Monoclinic ZrTiAs2Se2 from first principles

ZrTiAs2Se2 was derived from ZrTiAs2Te2 (Imm2) by replacing Te by Se, then rearranging the Ti and Zr atoms into a pattern of space group C2/m.

The geometry is from r2SCAN (VASP, 450 eV cutoff) under symmetry constraints. Values from PBEsol (Quantum ESPRESSO) and the machine-learned potential PET-OMAD-S follow a separate relaxation.

Computing times, on virtual CPUs of a shared Intel Xeon server
Method | k-points | One run
r2SCAN (VASP) | 6×6×6 | not given
r2SCAN (GPAW) | 6×6×6 | 7.4 min on 8 CPUs
PBEsol (Quantum ESPRESSO) | 6×6×6 | not given
MS-B86bl (VASP) | 6×6×6 | not given
TPSS (VASP) | 6×6×6 | not given
PET-OMAD-S | n/a | under 1 s on 1 CPU
PBEsol+DMFT (w2dynamics) | 6×6×6 | not given
One run is the wall time to compute the 12-atom cell from scratch, at fixed geometry with those k-points, plus any analysis of its bands, orbitals and charges, which differs between methods. DMFT's k-points and times are for primitive cells, which can have fewer atoms, and one run covers its bands and all the iterations of its loop.

The density of states is a broadened average over interpolated bands, and can be 20% or more from the value at the Fermi level itself. The k-mesh alone can make changes of about 3% in the density of states, so its trend here is hardly resolved.

data_ZrTiAs2Se2
_symmetry_space_group_name_H-M 'C2/m'
_symmetry_Int_Tables_number 12
_cell_length_a 6.279
_cell_length_b 12.537
_cell_length_c 6.305
_cell_angle_alpha 90
_cell_angle_beta 110.33
_cell_angle_gamma 90
loop_
_atom_site_label
_atom_site_fract_x
_atom_site_fract_y
_atom_site_fract_z
Ti1 0 0.13 0
Zr1 0 0.3675 0.5
As1 0.1125 0 0.3719
As2 0.3714 0 0.1135
Se1 0.2453 0.2893 0.2381

Property | Method and value
Formation energy (eV/atom) | r2SCAN gives −1.122, PBEsol gives −1.051, PET-OMAD-S gives −1.020
Volume per atom (Å³) | r2SCAN gives 19.39, PBEsol gives 18.67, PET-OMAD-S gives 18.74
Bulk modulus (GPa) | PET-OMAD-S gives 94
Density of states within 0.4 eV of E_F (states/eV per atom) | r2SCAN gives 0.21, PBEsol gives 0.21

It has no band gap in r2SCAN, and the states at the Fermi level are mainly Ti d, As p and Zr d. Dynamical mean-field theory (PBEsol+DMFT in w2dynamics; U = 3.7 eV and J = 0.57 eV on Ti d; a static U of 2 eV on As p and 3 eV on Se p) describes the paramagnet at 600 K. Such results depend on U and J, and some true Mott insulators stay metals. The paramagnet is a Fermi liquid. It has a mass enhancement of 1.1 and no large unscreened d moment.

At 0 K, PET-OMAD-S finds no imaginary vibration at the zone centre.